Crystal record: Ti4SSe7 (P3m1)

Ti4SSe7 was built from Sn4SSe7 (P3m1; itself made from SnSe2 by substitution) by replacing Sn by Ti.

The geometry is from rev-vdW-DF2 (VASP, 500 eV cutoff) under symmetry constraints.

Computing times, on virtual CPUs of a shared server
Method | k-points | One run
rev-vdW-DF2 (VASP) | 10×10×2 | 4.6 min on 8 CPUs
One run is the wall time to compute the 12-atom cell from scratch, at fixed geometry with those k-points, plus any analysis of its bands, orbitals and charges, which differs between methods.

The density of states is a broadened average over interpolated bands, and can be 20% or more from the value at the Fermi level itself. The formation energy's elemental references include the S8 molecule.

The crystal is trigonal (P3m1). Its primitive cell in extended XYZ format, in Å:
12
Lattice="3.5021 0 0 -1.751 -3.0329 0 0 0 -23.8654" pbc="T T T"
S 1.751 -1.011 -4.491
Se 0 -2.022 -19.471
Se 1.751 -1.011 -22.377
Se 0 -2.022 -13.458
Se 1.751 -1.011 -16.36
Se 0 -2.022 -7.426
Se 1.751 -1.011 -10.347
Se 0 -2.022 -1.622
Ti 0 0 -0.068
Ti 0 0 -17.915
Ti 0 0 -11.901
Ti 0 0 -5.825

Method | Formation energy (eV/atom) | Volume per atom (Å³) | Density of states within 0.4 eV of E_F (states/eV per atom)
rev-vdW-DF2 | −1.194 | 21.12 | 0.33

It has no band gap in rev-vdW-DF2, and the states at the Fermi level are mainly Ti d and Se p.